Computed properties of Nb2Ga5Pd (C222)

This crystal was derived from NbPd3 (I4/mmm) by replacing 83.3% of the Pd by Ga in an ordered pattern.

How was it computed?
Structure relaxed by r2SCAN in a DFT program. Relaxed separately: PBEsol and the machine-learned potential MACE-MPA-0.

Computing times, on virtual CPUs of a shared AMD EPYC server
Method | k-points | One run
r2SCAN | 9×9×8 | 3 min on 1 CPU
PBEsol | 9×9×8 | 1.8 min on 1 CPU
r2SCAN+SOC | 9×9×8 | 3.3 min on 4 CPUs
MACE-MPA-0 | n/a | under 1 s on 1 CPU
One run is the wall time to compute the 8-atom cell from scratch, at fixed geometry with those k-points, plus any analysis of its bands, orbitals and charges, which differs between methods.

The density of states is a broadened average over interpolated bands, and can be 20% or more from the value at the Fermi level itself.

What does the calculation predict?
Property | Method and value
Formation energy (eV/atom) | r2SCAN gives −0.350, PBEsol gives −0.373, MACE-MPA-0 gives −0.358
Volume per atom (Å³) | r2SCAN gives 15.77, PBEsol gives 15.50, MACE-MPA-0 gives 15.83
Bulk modulus (GPa) | PBEsol gives 148, MACE-MPA-0 gives 139
Density of states within 0.4 eV of E_F (states/eV per atom) | r2SCAN gives 0.48, PBEsol gives 0.52
Shear modulus (GPa) | PBEsol gives 70, MACE-MPA-0 gives 59
Debye temperature from elasticity (K) | PBEsol gives 379, MACE-MPA-0 gives 352

It has no band gap in r2SCAN, and the states at the Fermi level are mainly Nb d and Ga p.

What is known of its stability?
At 0 K, r2SCAN finds no imaginary vibration at the zone centre. Its r2SCAN energy of mixing from NbPd3 and NbGa3 in the I4/mmm structure is +15 meV/atom.

Where are the atoms?
Orthorhombic, C222 (No. 21), with a = 5.314 Å, b = 8.860 Å, c = 5.358 Å
Nb 4k (1/4, 1/4, 0.732)
Ga 4k (1/4, 1/4, 0.230), 2c (0, 1/2, 1/2), 2a (0, 0, 0), 2d (0, 0, 1/2)
Pd 2b (0, 1/2, 0)